MnIrCoSn (F-43m)

This crystal was modelled from MnRhCoSn (F-43m) by replacing Rh by Ir.

The geometry is from r2SCAN (VASP, 500 eV cutoff) under symmetry constraints. Values from PBEsol (VASP), the machine-learned potential MACE-MPA-0 and SOGGA11 (VASP) follow a separate relaxation.

Computing times, on virtual CPUs of a shared AMD EPYC server
Method | k-points | One run
r2SCAN (VASP) | 11×11×11 | not given
PBEsol (VASP) | 11×11×11 | not given
SOGGA11 (VASP) | 11×11×11 | not given
TPSS (VASP) | 11×11×11 | not given
RPA@PBEsol (VASP) | n/a | not given
MACE-MPA-0 | n/a | under 1 s on 1 CPU
PBEsol+DMFT (w2dynamics) | 16×16×16 | 11 min on 8 CPUs
One run is the wall time to compute the 4-atom cell from scratch, at fixed geometry with those k-points, plus any analysis of its bands, orbitals and charges, which differs between methods. The RPA's time for a cell covers about twenty starts of its program, on the primitive cell and several k-meshes, which count as one run. DMFT's k-points and times are for primitive cells, which can have fewer atoms, and one run covers its bands and all the iterations of its loop.

The formation energy's elemental references include antiferromagnetic fcc Mn. SOGGA11 is a GGA of the Minnesota family, which keeps the gradient expansion to second order and was otherwise fitted to molecules. The density of states is a broadened average over interpolated bands, and can be 20% or more from the value at the Fermi level itself. Bulk MnIrCoSn was computed with parallel spins. At its relaxed geometry under PBEsol, one antiparallel start ends about 135 meV per magnetic atom higher, and no other order was tried.

The crystal is cubic, F-43m (No. 216), with a = 6.171 Å. Its sites are Mn 4a (0, 0, 0); Co 4c (1/4, 1/4, 1/4); Ir 4d (1/4, 1/4, 3/4); Sn 4b (0, 0, 1/2).

Property | Method and value
Formation energy (eV/atom) | r2SCAN gives −0.312, PBEsol gives −0.131, MACE-MPA-0 gives −0.146, SOGGA11 gives −0.246
Spin moment per atom (μB) | r2SCAN gives 1.28, PBEsol gives 1.25, SOGGA11 gives 1.26
Volume per atom (Å³) | r2SCAN gives 14.69, PBEsol gives 14.25, MACE-MPA-0 gives 14.81, SOGGA11 gives 15.21
Bulk modulus (GPa) | r2SCAN gives 182, PBEsol gives 207, MACE-MPA-0 gives 188
Density of states at E_F (states/eV per atom) | r2SCAN gives 0.30, PBEsol gives 0.28, SOGGA11 gives 0.31
Shear modulus (GPa) | r2SCAN gives 71, PBEsol gives 68, MACE-MPA-0 gives 45

It has no band gap in r2SCAN, and the states at the Fermi level are mainly Ir d, Co d and Mn d. Dynamical mean-field theory (PBEsol+DMFT in w2dynamics; U = 7.3 eV and J = 0.88 eV on Co d; U = 6 eV and J = 0.76 eV on Mn d) describes the paramagnet at 600 K. Such results depend on U and J. The paramagnet is a bad metal, in which d electrons of Mn scatter too strongly to form quasiparticles, so it has no mass enhancement. It has unscreened d moments of up to 3.8 μB.

At 0 K, PBEsol finds no imaginary vibration at the zone centre. The RPA's numerical error is about 5 meV per atom in a crystal with a clear gap and 15 in one without (40 in a magnetic metal), or at times three times that, so it doesn't resolve smaller differences. Its formation energies count from magnetic elements whose own energies can be 0.1 to 0.2 eV per atom off. In RPA@PBEsol (VASP), at the r2SCAN geometry and so with some strain energy, this crystal's formation energy from the elements is −0.266 eV/atom.